Orthorhombic Pd2CoNi4 from first principles

Pd2CoNi4 was derived from Fe2PtNi4 (Imm2; itself made from Ni by substitution) by replacing Pt by Co, then replacing Fe by Pd.

How was it computed?
We optimised the atoms and lattice with plane-wave PBEsol, keeping the symmetry. We then ran the hybrid HSE06 on the result. For comparison we relaxed it with the machine-learned potential MACE-MPA-0.

Computing times, on virtual CPUs of a shared AMD EPYC server
Method | k-points | One run
PBEsol | 14×14×14 | 2.7 min on 4 CPUs
r2SCAN | 14×14×14 | 3.8 min on 4 CPUs
HSE06 | 11×11×11 | 3.7 min on 16 CPUs
HSE12s | 11×11×11 | 4.1 min on 16 CPUs
MACE-MPA-0 | n/a | under 1 s on 1 CPU
One run is the wall time to compute the 7-atom cell from scratch, at fixed geometry with those k-points, plus any analysis of its bands, orbitals and charges, which differs between methods.

HSE06 tends to make a metal's bands too wide and its moments too large, so a GGA is often nearer to measurement. The density of states is a broadened average over interpolated bands, and can be 20% or more from the value at the Fermi level itself. The spins were started parallel, and another order may lie lower.

Where are the atoms?
{"space_group": "Imm2 (No. 44)", "abc_angstrom": [2.582, 3.52, 18.04], "angles": [90, 90, 90], "sites": [["Pd", "2a", 0, 0, 0.7097], ["Pd", "2a", 0, 0, 0.8612], ["Ni", "2a", 0, 0, 0.0029], ["Ni", "2a", 0, 0, 0.5693], ["Ni", "2a", 0, 0, 0.2861], ["Ni", "2a", 0, 0, 0.4363], ["Co", "2a", 0, 0, 0.1345]]}

What does the calculation predict?
Formation energy (eV/atom): PBEsol gives 0.044, MACE-MPA-0 gives 0.042
Spin moment per atom (μB): PBEsol gives 0.74, HSE06 gives 0.88
Volume per atom (Å³): PBEsol gives 11.71, MACE-MPA-0 gives 12.33
Bulk modulus (GPa): MACE-MPA-0 gives 191
Density of states at E_F (states/eV per atom): PBEsol gives 1.35, HSE06 gives 0.32

It has no band gap in PBEsol, and the states at the Fermi level are mainly Ni d. It has none in HSE06 or HSE12s either.

What is known of its stability?
At 0 K, MACE-MPA-0 finds no imaginary vibration in a supercell of 56 atoms. In PBEsol it is unstable against its elements.